Computed properties of TiFe3Cd2 (P4/mmm)

TiFe3Cd2 was derived from TiFe3Al2 (P4/mmm) by replacing Al by Cd.

How was it computed?
We optimised the atoms and lattice with plane-wave PBEsol in GPAW, keeping the symmetry. For comparison we relaxed it with the machine-learned potential PET-OMat-S.

Computing times, on virtual CPUs of a shared Intel Xeon server
Method | k-points | One run
PBEsol (GPAW) | 13×13×5 | 1.8 min on 6 CPUs
r2SCAN (VASP) | 13×13×5 | not given
r2SCAN-L (VASP) | 13×13×5 | not given
PET-OMat-S | n/a | under 1 s on 1 CPU
PBEsol+DMFT (w2dynamics) | 14×14×4 | not given
One run is the wall time to compute the 6-atom cell from scratch, at fixed geometry with those k-points, plus any analysis of its bands, orbitals and charges, which differs between methods. DMFT's k-points and times are for primitive cells, which can have fewer atoms, and one run covers its bands and all the iterations of its loop.

A machine-learned potential finds that this structure, once disturbed, distorts and gains at least 8 meV per atom. The density of states is a broadened average over interpolated bands, and can be 20% or more from the value at the Fermi level itself. Bulk TiFe3Cd2 was computed with parallel spins. At its relaxed geometry under PBEsol, the lower of two antiparallel starts ends within 15 meV per magnetic atom, so the true order is left open.

What does the calculation predict?
Property | PBEsol | PET-OMat-S
Formation energy (eV/atom) | 0.132 | 0.165
Spin moment per atom (μB) | 0.88 | n/a
Volume per atom (Å³) | 14.41 | 15.37
Bulk modulus (GPa) | n/a | 88
Density of states at E_F (states/eV per atom) | 0.91 | n/a

It has no band gap in PBEsol, and the states at the Fermi level are mainly Fe d. Dynamical mean-field theory (PBEsol+DMFT in w2dynamics; U = 6.6 eV and J = 0.82 eV on Fe d; U = 3.7 eV and J = 0.57 eV on Ti d) describes the paramagnet at 600 K. Such results depend on U and J. The paramagnet is a metal whose carriers scatter strongly off the large moments of Fe, so no mass enhancement is given. It has unscreened d moments of up to 2.2 μB.

What is known of its stability?
At 0 K, PET-OMat-S finds it unstable, with imaginary vibration in a supercell of 24 atoms (down to 59i cm⁻¹). In PBEsol it is unstable against its elements.

Where are the atoms?
The crystal is tetragonal, P4/mmm (No. 123), with a = 3.025 Å, c = 9.452 Å. Its sites are Cd 2g (0, 0, 0.319); Ti 1a (0, 0, 0); Fe 1d (1/2, 1/2, 1/2), 2h (1/2, 1/2, 0.135).